Relaxed structures: Ag2O

One point defect at a time was put into Ag2O: Ag vacancy; Li interstitial. The perfect cell has 24 atoms. Its lattice was held, and the atoms relaxed.

A neutral Ag vacancy in Ag2O (Pn-3m), 24-atom cell, relaxed in PBEsol (VASP):
{"group": "R-3m", "cell": {"a": 13.305, "c": 8.147}, "sites": [["Ag", "9d", 0, 0.5, 0.5], ["Ag", "18g", 0, 0.2589, 0.5], ["Ag", "18h", 0.08, 0.1601, 0.1848], ["O", "6c", 0, 0, 0.2858], ["O", "18h", 0.008, 0.504, 0.7546]]}

A neutral Li interstitial in Ag2O (Pn-3m), 24-atom cell, relaxed in PBEsol (VASP):
25
Lattice="-4.7039 4.7039 4.7039 4.7039 4.7039 4.7039 -4.7039 4.7039 -4.7039" pbc="T T T"
O -2.345 7.141 -1.981
Ag -4.376 6.272 -1.621
Ag -6.142 8.232 -0.914
Li -1.965 5.88 -0.387
O -4.279 4.578 -0.201
O -0.371 4.619 -0.007
Ag -8.155 8.232 1.1
Ag -3.564 8.404 1.086
Ag 1.106 3.528 1.246
O -2.151 7.182 1.927
Ag -0.731 5.487 2.024
O -2.405 11.55 2.528
Ag -0.87 8.232 3.222
Ag -3.3 6.116 3.306
Ag -5.829 7.932 3.358
Ag -3.708 10.402 3.608
Ag 1.382 5.861 3.652
O -4.417 4.978 4.623
O -0.176 4.914 4.757
Ag 3.404 5.899 5.674
Ag -0.954 10.348 5.652
Ag 1.266 8.059 5.916
Ag -1.256 6.062 6.06
O -2.271 11.486 6.769
Ag -1.006 8.532 8.181
